Relaxed structures: Li3ClI2

In Li3ClI2, every Li atom was replaced by Na, Cu or Ag. Each began in the structure of Li3ClI2, and the atoms and the lattice relaxed within its symmetry.

Li3ClI2 (Imm2), relaxed in PBEsol (GPAW):
{"group": "Imm2", "cell": {"a": 4.309, "b": 13.0, "c": 5.954}, "sites": [["Cl", "2b", 0, 0.5, 0.6956], ["I", "4d", 0, 0.1627, 0.7039], ["Li", "2a", 0, 0, 0.0026], ["Li", "4d", 0, 0.3501, 0.9225]]}

Li3ClI2 (Imm2), relaxed in PBEsol+D3(BJ) (SIESTA):
{"group": "Imm2", "cell": {"a": 4.316, "b": 13.015, "c": 5.674}, "sites": [["Cl", "2b", 0, 0.5, 0.6927], ["I", "4d", 0, 0.1616, 0.7049], ["Li", "2a", 0, 0, 0.0107], ["Li", "4d", 0, 0.3498, 0.9188]]}

Na3ClI2 (Imm2), relaxed in PBEsol (GPAW):
{"group": "Imm2", "cell": {"a": 4.77, "b": 14.59, "c": 6.605}, "sites": [["Cl", "2b", 0, 0.5, 0.3039], ["I", "4d", 0, 0.1628, 0.2937], ["Na", "2a", 0, 0, 0.0031], ["Na", "4d", 0, 0.348, 0.0774]]}

Cu3ClI2 (Imm2), relaxed in r2SCAN (VASP):
{"group": "Imm2", "cell": {"a": 4.145, "b": 12.383, "c": 5.72}, "sites": [["Cl", "2b", 0, 0.5, 0.3027], ["Cu", "2a", 0, 0, 0.0136], ["Cu", "4d", 0, 0.3445, 0.0686], ["I", "4d", 0, 0.1633, 0.2978]]}

Cu3ClI2 (Imm2), relaxed in PBEsol+D3(BJ) (SIESTA):
{"group": "Imm2", "cell": {"a": 4.09, "b": 12.24, "c": 5.599}, "sites": [["Cl", "2b", 0, 0.5, 0.6942], ["Cu", "2a", 0, 0, 0.9981], ["Cu", "4d", 0, 0.3467, 0.9259], ["I", "4d", 0, 0.1626, 0.7035]]}

Ag3ClI2 (Imm2), relaxed in PBEsol (GPAW):
{"group": "Imm2", "cell": {"a": 4.471, "b": 13.412, "c": 6.174}, "sites": [["Ag", "2a", 0, 0, 0.0158], ["Ag", "4d", 0, 0.3412, 0.0678], ["Cl", "2b", 0, 0.5, 0.302], ["I", "4d", 0, 0.1627, 0.2978]]}
